Crystal record: Cu3AgCd2Si2S4Te4 (C2)

Cu3AgCd2Si2S4Te4 was built from Cu2CdSiS2Te2 (Fmm2) by replacing 25% of the Cu by Ag in an ordered pattern.

Structure relaxed by HSE06 in the program VASP. Relaxed separately: r2SCAN (VASP).

Computing times, on virtual CPUs of a shared Intel Xeon server
Method | k-points | One run
HSE06 (VASP) | 2×2×2 | 6.3 min on 12 CPUs
r2SCAN (VASP) | 4×4×3 | 4.1 min on 12 CPUs
M08-SO (VASP) | 2×2×2 | 4.6 min on 16 CPUs
One run is the wall time to compute the 16-atom cell from scratch, at fixed geometry with those k-points, plus any analysis of its bands, orbitals and charges, which differs between methods. Semilocal runs correct the energies, forces and stresses of HSE06 (VASP) for a coarse k-mesh, and a single run's time leaves them out.

Spin-orbit coupling is left out of the properties listed below, though the crystal holds Te. The formation energy's elemental references include the S8 molecule. The HSE06 k-mesh is coarse, which can put its gap about 0.1 eV off.

{"space_group": "C2 (No. 5)", "abc_angstrom": [8.433, 11.249, 8.237], "angles": [90, 90.74, 90], "sites": [["Si", "4c", 0.2447, 0.9597, 0.2541], ["S", "4c", 0.2333, 0.8529, 0.0381], ["S", "4c", 0.2502, 0.344, 0.5357], ["Ag", "2a", 0, 0.2509, 0], ["Cu", "2b", 0, 0.7453, 0.5], ["Cu", "2a", 0, 0.7436, 0], ["Cu", "2b", 0, 0.2536, 0.5], ["Cd", "4c", 0.2461, 0.463, 0.2515], ["Te", "4c", 0.0184, 0.1013, 0.2629], ["Te", "4c", 0.4737, 0.1032, 0.25]]}

Band gap (eV): HSE06 gives 1.13, r2SCAN gives 0.59
Formation energy (eV/atom): HSE06 gives −0.407, r2SCAN gives −0.374
Volume per atom (Å³): HSE06 gives 24.42, r2SCAN gives 24.08
Harmonic-mean electron mass (m_e): r2SCAN gives 0.180

In HSE06 the gap is direct in this ordered cell. M08-SO typically makes a semiconductor's gap 1.7 eV too wide. The hybrid M08-SO in the program VASP disagrees on the band gap, giving 2.93 eV. PBEsol in the program GPAW disagrees on the band gap, giving 0.27 eV.

At 0 K, the machine-learned potential PET-OMAD-S+D3(BJ) finds a vibration that is very soft or unstable. Its HSE06 energy of mixing from Cu2CdSiS2Te2 and Ag2CdSiS2Te2 in the Fmm2 structure is +4 meV/atom.